Computed properties of Pb3SiO5 (I4/mcm)

Pb3SiO5 was built from Ba3SiO5 (I4/mcm) by replacing Ba by Pb.

The geometry is from HSE06 (VASP, 520 eV cutoff) under symmetry constraints. Single-point runs followed with rSCAN (VASP). Values from r2SCAN (VASP) and the machine-learned potential MACE-MPA-0 follow a separate relaxation.

Computing times, on virtual CPUs of a shared Intel Xeon server
Method | k-points | One run
HSE06 (VASP) | 2×2×2 | 4.8 min on 12 CPUs
r2SCAN (VASP) | 4×4×4 | 4.6 min on 2 CPUs
rSCAN (VASP) | 4×4×4 | 6.6 min on 1 CPU
TASK (VASP) | 4×4×4 | 4 min on 2 CPUs
RS-DDH (VASP) | 2×2×2 | 1.7 min on 16 CPUs
MACE-MPA-0 | n/a | under 1 s on 1 CPU
One run is the wall time to compute the 18-atom cell from scratch, at fixed geometry with those k-points, plus any analysis of its bands, orbitals and charges, which differs between methods. One run of RS-DDH (VASP) leaves out the run for its permittivity. Semilocal runs correct the energies, forces and stresses of HSE06 (VASP) for a coarse k-mesh, and a single run's time leaves them out.

A machine-learned potential finds that this structure, once disturbed, distorts and gains at least 68 meV per atom. Spin-orbit coupling is left out of the properties listed below, though the crystal holds Pb. The HSE06 k-mesh is coarse, which can put its gap about 0.1 eV off.

The crystal is tetragonal, I4/mcm (No. 140), with a = 7.029 Å, c = 10.930 Å. Its sites are O 4c (0, 0, 0), 16l (0.134, 0.366, 0.1636); Si 4b (0, 1/2, 1/4); Pb 4a (0, 0, 1/4), 8h (0.292, 0.208, 0). Si has 4 O at 1.64 Å.

Property | Method and value
Band gap (eV) | HSE06 gives 2.72, r2SCAN gives 2.15, rSCAN gives 2.14
Formation energy (eV/atom) | HSE06 gives −1.621, r2SCAN gives −1.807, MACE-MPA-0 gives −1.752
Volume per atom (Å³) | HSE06 gives 15.00, r2SCAN gives 14.89, MACE-MPA-0 gives 15.48
Harmonic-mean electron mass (m_e) | r2SCAN gives 0.592

In HSE06 the gap is indirect; the valence edge is mainly O p and Pb s; the conduction edge is mainly Pb p.

At 0 K, MACE-MPA-0 finds it unstable, with imaginary vibration at the zone centre (down to 154i cm⁻¹).